Relaxed structures: CuCd2GaS4

In CuCd2GaS4, one Ga atom in 4 was replaced by Zn, Ge or Sn. All runs used one cell of 32 atoms, in which the atoms and the lattice relaxed.

Zn substituting for Ga in CuCd2GaS4 (Cm), 1 in 4, relaxed in r2SCAN:
32
Lattice="-3.1882 -3.8648 6.2253 -3.1882 3.8648 6.2253 -11.625 3.8648 -6.037" pbc="T T T"
Ga -13.272 1.932 -2.795
Zn -13.287 5.797 -2.714
Cd -9.808 3.884 -2.427
S -11.243 1.932 -1.676
Cu -7.127 1.932 -0.129
Cu -14.751 3.879 0.105
Cd -3.9 -0.014 0.82
Cd -11.374 1.932 0.874
Cd -11.346 5.797 0.855
S -12.836 -0.007 1.342
S -5.387 1.932 1.265
S -12.836 3.872 1.342
S -1.631 -0.029 1.896
S -9.092 1.932 2.054
Ga -9.065 -0.003 3.42
Ga -9.065 3.868 3.42
Cd -5.551 -1.932 3.73
Cd -5.543 1.932 3.736
Cd -12.997 3.846 3.799
S -7.028 0 4.468
S -7.028 3.865 4.468
S -14.389 1.932 4.578
S -3.305 -1.932 4.909
S -3.359 1.932 4.94
S -10.732 -0.006 4.992
S -10.732 3.871 4.992
Cu -10.352 1.932 6.094
Cu -17.939 3.85 6.33
Cd -7.088 0.014 7.045
S -8.606 1.932 7.49
S -4.82 0.029 8.121
S -12.269 1.932 8.281

Zn substituting for Ga in CuCd2GaS4 (Cm), 1 in 4, relaxed in PBEsol:
32
Lattice="-3.0936 -3.8475 6.048 -3.0936 3.8475 6.048 -11.5708 3.8475 -6.014" pbc="T T T"
Ga -13.155 1.924 -2.877
Zn -13.167 5.771 -2.803
Cd -9.662 3.867 -2.462
S -11.111 1.924 -1.805
Cu -7.3 1.924 0.021
Cd -3.865 -0.01 0.748
Cd -11.238 1.924 0.712
Cd -11.211 5.771 0.691
S -12.686 -0.008 1.142
S -5.341 1.924 1.137
S -12.686 3.855 1.142
S -1.597 -0.016 1.787
S -8.937 1.924 1.811
Ga -8.918 -0.003 3.234
Ga -8.918 3.851 3.234
Cd -5.4 -1.924 3.579
Cd -5.387 1.924 3.586
Cd -12.755 3.828 3.586
S -6.876 0.001 4.253
S -14.176 1.924 4.263
S -6.876 3.847 4.253
S -3.219 -1.924 4.814
S -10.57 -0.005 4.832
S -3.258 1.924 4.833
S -10.57 3.853 4.832
Cu -3.092 0.012 6.045
Cu -3.092 3.836 6.045
Cu -10.408 1.924 6.056
Cd -6.959 0.01 6.796
S -8.455 1.924 7.183
S -4.691 0.016 7.835
S -12.023 1.924 7.863

Ge substituting for Ga in CuCd2GaS4 (Cm), 1 in 4, spin-polarized, relaxed in r2SCAN:
32
Lattice="-3.0545 -3.9913 6.0652 -3.0545 3.9913 6.0652 -11.5345 3.9913 -6.0874" pbc="T T T"
Ga -13.092 1.996 -2.876
Cd -9.613 4.006 -2.519
S -11.024 1.996 -1.871
Cu -7.279 1.996 0.019
Cu -14.584 4.02 -0.01
Cu -14.584 7.954 -0.01
Cd -3.886 -0.041 0.693
Cd -11.138 1.996 0.677
Cd -11.184 5.987 0.703
S -12.556 0.016 1.087
S -5.233 1.996 1.092
S -12.556 3.975 1.087
S -1.571 -0.168 1.761
S -8.873 1.996 1.864
Ge -1.637 1.996 3.107
Ga -8.877 0.001 3.244
Ga -8.877 3.99 3.244
Cd -12.668 3.976 3.546
Cd -5.35 -1.996 3.563
Cd -5.36 1.996 3.551
S -6.797 0.001 4.202
S -14.15 1.996 4.195
S -6.797 3.99 4.202
S -3.179 -1.996 4.838
S -10.505 -0.003 4.849
S -10.505 3.995 4.849
S -3.198 1.996 4.873
Cu -10.407 1.996 6.069
Cd -6.941 0.041 6.758
S -8.385 1.996 7.168
S -4.625 0.168 7.827
S -11.959 1.996 7.932

Ge substituting for Ga in CuCd2GaS4 (Cm), 1 in 4, spin-polarized, relaxed in PBEsol:
32
Lattice="-3.0358 -3.9557 6.0022 -3.0358 3.9557 6.0022 -11.4599 3.9557 -6.0223" pbc="T T T"
Ga -13.007 1.978 -2.844
Cd -9.547 3.973 -2.485
S -10.942 1.978 -1.841
Cu -7.249 1.978 0.023
Cu -14.493 3.972 -0.014
Cu -14.493 7.895 -0.014
Cd -3.86 -0.037 0.694
Cd -11.07 1.978 0.685
Cd -11.112 5.934 0.71
S -12.488 0.015 1.073
S -5.215 1.978 1.072
S -12.488 3.941 1.073
S -1.553 -0.149 1.723
S -8.805 1.978 1.81
Ge -1.631 1.978 3.074
Ga -8.82 0.001 3.2
Ga -8.82 3.955 3.2
Cd -5.315 -1.978 3.525
Cd -5.32 1.978 3.516
Cd -12.582 3.938 3.517
S -6.741 0.002 4.165
S -14.047 1.978 4.164
S -6.741 3.954 4.165
S -3.171 -1.978 4.807
S -10.443 -0.004 4.819
S -3.192 1.978 4.849
S -10.443 3.959 4.819
Cu -10.347 1.978 6.005
Cd -6.896 0.037 6.697
S -8.337 1.978 7.083
S -4.589 0.149 7.725
S -11.87 1.978 7.814

Sn substituting for Ga in CuCd2GaS4 (Cm), 1 in 4, spin-polarized, relaxed in r2SCAN:
32
Lattice="-3.0991 -4.0097 6.1066 -3.0991 4.0097 6.1066 -11.5788 4.0097 -6.0663" pbc="T T T"
Ga -13.154 2.005 -2.853
Cd -9.635 4.001 -2.484
S -11.087 2.005 -1.833
Cu -7.285 2.005 0.045
Cu -14.651 4.015 0.041
Cd -3.949 -0.054 0.694
Cd -11.217 2.005 0.728
Cd -11.261 6.015 0.776
S -12.634 0.018 1.155
S -5.255 2.005 1.155
S -12.634 3.992 1.155
S -1.599 -0.229 1.706
S -8.935 2.005 1.909
Sn -1.703 2.005 3.137
Ga -8.948 -0.007 3.285
Ga -8.948 4.017 3.285
Cd -5.392 -2.005 3.61
Cd -5.468 2.005 3.615
Cd -12.734 4.018 3.622
S -6.869 -0.017 4.25
S -6.869 4.027 4.25
S -14.117 2.005 4.339
S -3.196 -2.005 4.855
S -10.561 -0.013 4.911
S -10.561 4.023 4.911
S -3.373 2.005 5.029
Cu -10.484 2.005 6.108
Cu -17.75 4.005 6.148
Cd -7.048 0.054 6.801
S -8.487 2.005 7.251
S -4.698 0.229 7.813
S -12.064 2.005 8.014

Sn substituting for Ga in CuCd2GaS4 (Cm), 1 in 4, spin-polarized, relaxed in PBEsol:
32
Lattice="-3.0785 -3.9722 6.0415 -3.0785 3.9722 6.0415 -11.5054 3.9722 -6.0035" pbc="T T T"
Ga -13.067 1.986 -2.83
Cd -9.562 3.963 -2.458
S -11.002 1.986 -1.815
Cu -14.555 0.013 0.04
Cu -14.555 3.96 0.04
Cu -7.271 1.986 0.06
Cd -3.921 -0.046 0.692
Cd -11.135 1.986 0.725
Cd -11.18 5.958 0.769
S -12.556 0.018 1.131
S -5.241 1.986 1.138
S -12.556 3.954 1.131
S -1.579 -0.195 1.668
S -8.857 1.986 1.843
Sn -1.711 1.986 3.139
Ga -8.893 -0.007 3.231
Ga -8.893 3.98 3.231
Cd -5.355 -1.986 3.564
Cd -5.438 1.986 3.582
Cd -12.64 3.981 3.583
S -6.814 -0.023 4.209
S -6.814 3.995 4.209
S -14.014 1.986 4.291
S -3.184 -1.986 4.82
S -10.498 -0.013 4.88
S -10.498 3.985 4.88
S -3.385 1.986 5.029
Cu -10.434 1.986 6.054
Cd -7 0.046 6.733
S -8.434 1.986 7.157
S -4.658 0.195 7.71
S -11.967 1.986 7.883
